Relaxed structures: LiMo6Se8

A uniaxial stress strained LiMo6Se8 along [1-100]. Positive strain is tensile. Indices refer to the conventional cell of the ordered crystal (R-3). The atoms and the rest of the lattice relaxed, so that the only stress is the imposed one.

LiMo6Se8 (R-3), unstable to distortion according to a learned potential, relaxed in PBEsol (VASP):
{"group": "R-3", "cell": {"a": 9.508, "c": 11.309}, "sites": [["Li", "3a", 0, 0, 0], ["Mo", "18f", 0.019, 0.848, 0.3985], ["Se", "6c", 0, 0, 0.2222], ["Se", "18f", 0.0027, 0.6273, 0.2496]]}

LiMo6Se8 (R-3), +3% uniaxial strain along [1-100], other dimensions held, relaxed in PBEsol (VASP):
{"group": "P-1", "cell": {"a": 6.694, "b": 6.694, "c": 6.796, "alpha": 92.24, "beta": 92.24, "gamma": 90.51}, "sites": [["Li", "1a", 0, 0, 0], ["Mo", "2i", 0.2331, 0.5516, 0.4175], ["Mo", "2i", 0.4196, 0.2312, 0.5479], ["Mo", "2i", 0.4492, 0.5853, 0.7708], ["Se", "2i", 0.1285, 0.3846, 0.7388], ["Se", "2i", 0.2285, 0.2201, 0.22], ["Se", "2i", 0.2557, 0.8781, 0.6233], ["Se", "2i", 0.376, 0.7409, 0.1287]]}
